Computed properties of TaNi2Pb (Fm-3m)

This crystal was modelled from TaNi2Ga (Fm-3m) by replacing Ga by Pb.

Method
VASP relaxed the cell in PBEsol, with PBE PAW potentials (Ni, Ta_pv, Pb_d), a 450 eV cutoff, Gaussian smearing of 0.1 eV. That geometry also served for r2SCAN (VASP). A copy was also relaxed with LDA (Quantum ESPRESSO).

Computing times, on virtual CPUs of a shared Intel Xeon server
Method | k-points | One run
PBEsol (VASP) | 11×11×11 | not given
LDA (Quantum ESPRESSO) | 11×11×11 | 2.9 min on 2 CPUs
r2SCAN (VASP) | 11×11×11 | not given
One run is the wall time to compute the 4-atom cell from scratch, at fixed geometry with those k-points, plus any analysis of its bands, orbitals and charges, which differs between methods.

A machine-learned potential finds that this structure, once disturbed, distorts and gains at least 8 meV per atom. The properties listed below are for a state with no moment on Ni. The Fermi velocity is from interpolated bands, which at times puts it 10 to 20% too low. The density of states is a broadened average over interpolated bands, and can be 20% or more from the value at the Fermi level itself.

Structure
The crystal is cubic (Fm-3m). Its primitive cell in POSCAR format:
TaNi2Pb
1.0
0 3.1 3.1
3.1 0 3.1
3.1 3.1 0
Ni Pb Ta
2 1 1
Direct
0.25 0.25 0.25
0.75 0.75 0.75
0 0 0
0.5 0.5 0.5

Properties
Formation energy (eV/atom): PBEsol gives 0.116, LDA gives 0.108
Volume per atom (Å³): PBEsol gives 14.90, LDA gives 14.47
Bulk modulus (GPa): PBEsol gives 183, LDA gives 199
Density of states at E_F (states/eV per atom): PBEsol gives 0.47, r2SCAN gives 0.42, LDA gives 0.46
Shear modulus (GPa): PBEsol gives 35, LDA gives 36
Highest phonon at Γ (cm⁻¹): PBEsol gives 158, LDA gives 161
Mean Fermi velocity (10⁵ m/s): PBEsol gives 4.6, r2SCAN gives 5.1, LDA gives 4.7

It has no band gap in PBEsol, and the states at the Fermi level are mainly Ni d and Ta d.

Stability
At 0 K, PBEsol finds no imaginary vibration at the zone centre. In PBEsol it is unstable against its elements.